Monoclinic PbGeAs2 from first principles

The starting structure is that of GeP (C2/m), with half of the Ge replaced by Pb and P replaced by As in one ordered arrangement.

Method
PBE+D3(BJ): plane-wave DFT (GPAW), gave the structure
MACE-MPA-0+D3(BJ): machine-learned potential, relaxed for itself

Computing times, on virtual CPUs of a shared server
Method | k-points | One run
PBE+D3(BJ) (GPAW) | 6×6×3 | 2.8 min on 8 CPUs
r2SCAN (VASP) | 6×6×3 | not given
HSEsol (VASP) | 4×4×2 | not given
MACE-MPA-0+D3(BJ) | n/a | under 1 s on 1 CPU
One run is the wall time to compute the 12-atom cell from scratch, at fixed geometry with those k-points, plus any analysis of its bands, orbitals and charges, which differs between methods.

A review of the runs doubts the band gap from HSEsol (VASP), as the step to a band edge, which was taken from another method's bands, may not hold here.

Properties
Property | PBE+D3(BJ) | MACE-MPA-0+D3(BJ)
Formation energy (eV/atom) | 0.124 | 0.149
Volume per atom (Å³) | 25.27 | 25.44

It has no band gap in PBE+D3(BJ).

Stability
At 0 K, MACE-MPA-0+D3(BJ) finds a vibration that is very soft or unstable. In PBE+D3(BJ) it is unstable against its elements.

Structure
data_PbGeAs2
_symmetry_space_group_name_H-M 'Cm'
_symmetry_Int_Tables_number 8
_cell_length_a 15.471
_cell_length_b 4.055
_cell_length_c 9.721
_cell_angle_alpha 90
_cell_angle_beta 96.02
_cell_angle_gamma 90
loop_
_atom_site_label
_atom_site_fract_x
_atom_site_fract_y
_atom_site_fract_z
Ge1 0.6248 0 0.9361
Ge2 0.2388 0 0.2158
Ge3 0.0724 0 0.6044
As1 0.0357 0 0.8509
As2 0.9865 0 0.1707
As3 0.3788 0 0.7803
As4 0.6402 0 0.1934
As5 0.6537 0 0.5268
As6 0.3067 0 0.4571
Pb1 0.3802 0 0.0654
Pb2 0.7598 0 0.7741
Pb3 0.9223 0 0.4249